Relaxed structures: SnP

Films of SnP with (100) faces were cut to different thicknesses. Each has the bulk's composition, and bare surfaces. The in-plane lattice was held at the bulk's, and all atoms relaxed.

SnP (I4mm), relaxed in PBE (Quantum ESPRESSO):
{"group": "I4mm", "cell": {"a": 3.87, "c": 6.088}, "sites": [["P", "2a", 0, 0, 0.5693], ["Sn", "2a", 0, 0, 0.0027]]}

The (100) surface of SnP (I4mm), 5.8 Å film, relaxed in PBE (Quantum ESPRESSO):
6
Lattice="3.8696 0 0 0 6.0892 0 0 0 16.8676" pbc="T T F"
Sn 1.935 3.056 6.566
P 1.935 5.669 6.677
P 0 2.56 8.434
Sn 0 6.075 8.434
P 1.935 5.669 10.19
Sn 1.935 3.056 10.302

The (100) surface of SnP (I4mm), 7.7 Å film, relaxed in PBE (Quantum ESPRESSO):
8
Lattice="3.8696 0 0 0 6.0892 0 0 0 18.8014" pbc="T T F"
Sn 1.935 2.999 6.579
P 1.935 5.646 6.662
Sn 0 0.038 8.293
P 0 2.619 8.441
P 1.935 5.663 10.36
Sn 1.935 3.083 10.508
P 0 2.601 12.14
Sn 0 6.044 12.222

The (100) surface of SnP (I4mm), 9.7 Å film, relaxed in PBE (Quantum ESPRESSO):
10
Lattice="3.8696 0 0 0 6.0892 0 0 0 20.7352" pbc="T T F"
Sn 1.935 3.048 6.559
P 1.935 5.702 6.627
Sn 0 6.057 8.324
P 0 2.578 8.383
Sn 1.935 3.046 10.368
P 1.935 5.662 10.368
P 0 2.578 12.352
Sn 0 6.057 12.411
P 1.935 5.702 14.108
Sn 1.935 3.048 14.176

The (100) surface of SnP (I4mm), 11.6 Å film, relaxed in PBE (Quantum ESPRESSO):
12
Lattice="3.8696 0 0 0 6.0892 0 0 0 22.669" pbc="T T F"
Sn 1.935 3.034 6.57
P 1.935 5.686 6.655
Sn 0 6.081 8.316
P 0 2.597 8.443
Sn 1.935 3.036 10.395
P 1.935 5.651 10.371
P 0 2.607 12.298
Sn 0 6.081 12.274
P 1.935 5.642 14.226
Sn 1.935 3.036 14.353
P 0 2.642 16.014
Sn 0 6.079 16.099
